Relaxed structures: Al4NPSb2

In Al4NPSb2 at 1 GPa, every Al atom was replaced by B, Ga or In. Each began in the structure of Al4NPSb2, and the atoms and the lattice relaxed at 1 GPa within its symmetry.

Al4NPSb2 (R3m), at 1 GPa, relaxed in PBE (CP2K):
{"group": "R3m", "cell": {"a": 3.945, "c": 39.535}, "sites": [["Al", "3a", 0, 0, 0.0015], ["Al", "3a", 0, 0, 0.2378], ["Al", "3a", 0, 0, 0.4908], ["Al", "3a", 0, 0, 0.7658], ["N", "3a", 0, 0, 0.4432], ["P", "3a", 0, 0, 0.1783], ["Sb", "3a", 0, 0, 0.6979], ["Sb", "3a", 0, 0, 0.9346]]}

B4NPSb2 (R3m), at 1 GPa, relaxed in r2SCAN (our DFT code):
{"group": "R3m", "cell": {"a": 3.389, "c": 32.688}, "sites": [["B", "3a", 0, 0, 0.0013], ["B", "3a", 0, 0, 0.239], ["B", "3a", 0, 0, 0.4927], ["B", "3a", 0, 0, 0.7635], ["N", "3a", 0, 0, 0.4453], ["P", "3a", 0, 0, 0.1803], ["Sb", "3a", 0, 0, 0.6948], ["Sb", "3a", 0, 0, 0.9332]]}

Ga4NPSb2 (R3m), at 1 GPa, relaxed in r2SCAN (our DFT code):
{"group": "R3m", "cell": {"a": 3.935, "c": 39.001}, "sites": [["Ga", "3a", 0, 0, 0.2354], ["Ga", "3a", 0, 0, 0.5076], ["Ga", "3a", 0, 0, 0.7613], ["Ga", "3a", 0, 0, 0.9989], ["N", "3a", 0, 0, 0.5572], ["P", "3a", 0, 0, 0.8206], ["Sb", "3a", 0, 0, 0.0654], ["Sb", "3a", 0, 0, 0.3037]]}

In4NPSb2 (R3m), at 1 GPa, relaxed in r2SCAN (our DFT code):
{"group": "R3m", "cell": {"a": 4.206, "c": 42.265}, "sites": [["In", "3a", 0, 0, 0.0009], ["In", "3a", 0, 0, 0.239], ["In", "3a", 0, 0, 0.4926], ["In", "3a", 0, 0, 0.7642], ["N", "3a", 0, 0, 0.4417], ["P", "3a", 0, 0, 0.1796], ["Sb", "3a", 0, 0, 0.6968], ["Sb", "3a", 0, 0, 0.9352]]}

In4NPSb2 (R3m), at 1 GPa, relaxed in PBE (CP2K):
{"group": "R3m", "cell": {"a": 4.257, "c": 42.973}, "sites": [["In", "3a", 0, 0, 0.2354], ["In", "3a", 0, 0, 0.5073], ["In", "3a", 0, 0, 0.7614], ["In", "3a", 0, 0, 0.9993], ["N", "3a", 0, 0, 0.5581], ["P", "3a", 0, 0, 0.8204], ["Sb", "3a", 0, 0, 0.0649], ["Sb", "3a", 0, 0, 0.3031]]}
